Relaxed structures: AlInN2

In AlInN2, one N atom in 16 (site 4 of 4) was replaced by C or As. All runs used one cell of 32 atoms, in which the atoms and the lattice relaxed.

C substituting for N (site 4 of 4) in AlInN2 (Cm), 1 in 16, relaxed in PBE (VASP):
32
Lattice="6.6297 0 0 -3.3149 -5.8548 0.0372 3.3149 0.0684 -10.923" pbc="T T T"
In 3.315 -3.835 -10.809
In 6.63 -3.83 -10.834
N 4.976 -0.734 -9.015
N 8.283 -0.734 -9.015
N 6.63 -4.004 -8.668
N 3.315 -4.011 -8.645
In 3.315 -1.866 -8.243
In 6.63 -1.873 -8.218
Al 1.65 -4.85 -8.122
Al 4.98 -4.85 -8.122
N 1.641 -4.752 -6.159
N 4.989 -4.752 -6.159
N 3.315 -2.06 -6.133
N 6.63 -2.071 -6.086
Al 3.315 -3.864 -5.571
Al 0 -3.864 -5.516
In 1.666 -0.957 -5.372
In 4.964 -0.957 -5.372
C 3.315 -3.676 -3.567
N 0 -3.709 -3.532
N 1.654 -1.119 -3.195
N 4.976 -1.119 -3.195
In -1.683 -4.847 -2.723
In 1.683 -4.847 -2.723
Al 0 -1.948 -2.649
Al 3.315 -1.912 -2.609
N 0 -1.834 -0.67
N -1.648 -5.03 -0.598
N 1.648 -5.03 -0.598
N 3.315 -1.815 -0.645
Al 1.659 -0.952 -0.025
Al 4.971 -0.952 -0.025

As substituting for N (site 4 of 4) in AlInN2 (Cm), 1 in 16, relaxed in PBE (VASP):
32
Lattice="6.738 0 0 -3.369 -5.9075 0.0401 3.369 0.0736 -11.0551" pbc="T T T"
In 6.738 -3.833 -11.008
Al 5.054 -0.87 -11.039
Al 8.422 -0.87 -11.039
In 3.369 -3.832 -10.845
N 5.075 -0.756 -9.12
N 8.401 -0.756 -9.12
N 6.738 -4.022 -8.832
N 3.369 -4.048 -8.613
In 3.369 -1.816 -8.366
Al 1.622 -4.916 -8.264
Al 5.116 -4.916 -8.264
In 6.738 -1.896 -8.283
N 1.614 -4.833 -6.329
N 5.124 -4.833 -6.329
N 3.369 -2.049 -6.267
Al 3.369 -3.954 -6.155
N 6.738 -2.086 -6.13
Al 0 -3.908 -5.566
In 1.701 -0.975 -5.415
In 5.037 -0.975 -5.415
As 3.369 -3.767 -3.757
N 0 -3.727 -3.572
N 1.691 -1.135 -3.198
N 5.047 -1.135 -3.198
Al 0 -1.975 -2.675
In -1.56 -4.954 -2.638
In 1.56 -4.954 -2.638
Al 3.369 -1.775 -2.529
N 0 -1.831 -0.644
N 3.369 -1.777 -0.602
N -1.648 -5.05 -0.5
N 1.648 -5.05 -0.5
